Relaxed structures: SnSSe

In a sheet of SnSSe, every Sn atom was replaced by Ti, Ge or Hf. Each began in the structure of SnSSe, and the atoms and the in-plane lattice relaxed within its symmetry.

A sheet of SnSSe, relaxed in PBE (GPAW):
9
Lattice="3.7812 0 0 -1.8906 9.801 0 0 0 16.2463" pbc="T T F"
Se 0 4.349 6.462
S 1.891 1.055 6.694
S 1.891 7.668 6.664
Sn 1.891 3.269 8.097
Sn 0 6.537 8.095
Sn 1.891 9.796 8.156
S 1.891 5.437 9.531
Se 0 2.222 9.738
Se 0 8.672 9.765

A sheet of SnSSe, relaxed in PBEsol (SIESTA):
9
Lattice="3.7648 0 0 -1.8824 9.7561 0 0 0 16.2463" pbc="T T F"
Se 0 4.327 6.447
S 1.882 1.049 6.684
S 1.882 7.635 6.651
Sn 1.882 3.253 8.095
Sn 0 6.507 8.091
Sn 1.882 9.752 8.163
S 1.882 5.412 9.541
Se 0 2.216 9.751
Se 0 8.629 9.779

A sheet of TiSSe, relaxed in PBE (GPAW):
9
Lattice="3.4641 0 0 -1.7321 9.0297 0 0 0 16.2052" pbc="T T F"
Se 0 4.014 6.5
S 1.732 0.995 6.735
S 1.732 7.038 6.71
Ti 1.732 3.02 8.104
Ti 0 6.025 8.104
Ti 1.732 9.015 8.063
S 1.732 5.015 9.483
Se 0 2.016 9.691
Se 0 8.01 9.708

A sheet of TiSSe, relaxed in PBEsol (SIESTA):
9
Lattice="3.4271 0 0 -1.7136 8.9263 0 0 0 16.2052" pbc="T T F"
Se 0 3.967 6.482
S 1.714 0.981 6.736
S 1.714 6.962 6.707
Ti 1.714 2.987 8.102
Ti 0 5.954 8.1
Ti 1.714 8.911 8.063
S 1.714 4.957 9.48
Se 0 2 9.705
Se 0 7.912 9.725

A sheet of GeSSe, relaxed in PBE (GPAW):
9
Lattice="3.5336 0 0 -1.7668 9.1749 0 0 0 16.1117" pbc="T T F"
Se 0 4.07 6.493
S 1.767 0.997 6.705
S 1.767 7.18 6.683
Ge 0 6.122 8.047
Ge 1.767 3.062 8.052
Ge 1.767 9.168 8.074
S 1.767 5.083 9.401
Se 0 2.072 9.601
Se 0 8.122 9.617

A sheet of GeSSe, relaxed in PBEsol (SIESTA):
9
Lattice="3.5118 0 0 -1.7559 9.1273 0 0 0 16.1117" pbc="T T F"
Se 0 4.048 6.469
S 1.756 0.99 6.701
S 1.756 7.149 6.672
Ge 1.756 3.046 8.047
Ge 0 6.091 8.041
Ge 1.756 9.121 8.081
S 1.756 5.054 9.403
Se 0 2.066 9.618
Se 0 8.073 9.639

A sheet of HfSSe, relaxed in PBE (GPAW):
9
Lattice="3.7122 0 0 -1.8561 9.6317 0 0 0 16.3361" pbc="T T F"
Se 0 4.275 6.533
S 1.856 1.046 6.784
S 1.856 7.519 6.752
Hf 1.856 3.214 8.159
Hf 0 6.424 8.155
Hf 1.856 9.624 8.173
S 1.856 5.351 9.556
Se 0 2.17 9.779
Se 0 8.535 9.804

A sheet of HfSSe, relaxed in PBEsol (SIESTA):
9
Lattice="3.6657 0 0 -1.8329 9.5038 0 0 0 16.3361" pbc="T T F"
Se 0 4.219 6.532
S 1.833 1.029 6.789
S 1.833 7.421 6.754
Hf 1.833 3.173 8.158
Hf 0 6.34 8.156
Hf 1.833 9.495 8.171
S 1.833 5.28 9.551
Se 0 2.146 9.777
Se 0 8.417 9.806

A sheet of GeSSe, held on the lattice of SnSSe, relaxed in PBE (GPAW):
9
Lattice="3.7819 0 0 -1.8909 9.8004 0 0 0 16.2463" pbc="T T F"
Se 0 4.354 6.625
S 1.891 1.058 6.828
S 1.891 7.666 6.807
Ge 1.891 3.28 8.12
Ge 0 6.54 8.112
Ge 1.891 9.781 8.123
S 1.891 5.433 9.399
Se 0 2.216 9.585
Se 0 8.673 9.604

A sheet of GeSSe, held on the lattice of SnSSe, relaxed in PBEsol (SIESTA):
9
Lattice="3.7656 0 0 -1.8828 9.7554 0 0 0 16.2463" pbc="T T F"
Se 0 4.329 6.605
S 1.883 1.057 6.817
S 1.883 7.633 6.795
Ge 1.883 3.261 8.113
Ge 0 6.508 8.107
Ge 1.883 9.741 8.133
S 1.883 5.405 9.408
Se 0 2.209 9.602
Se 0 8.635 9.622
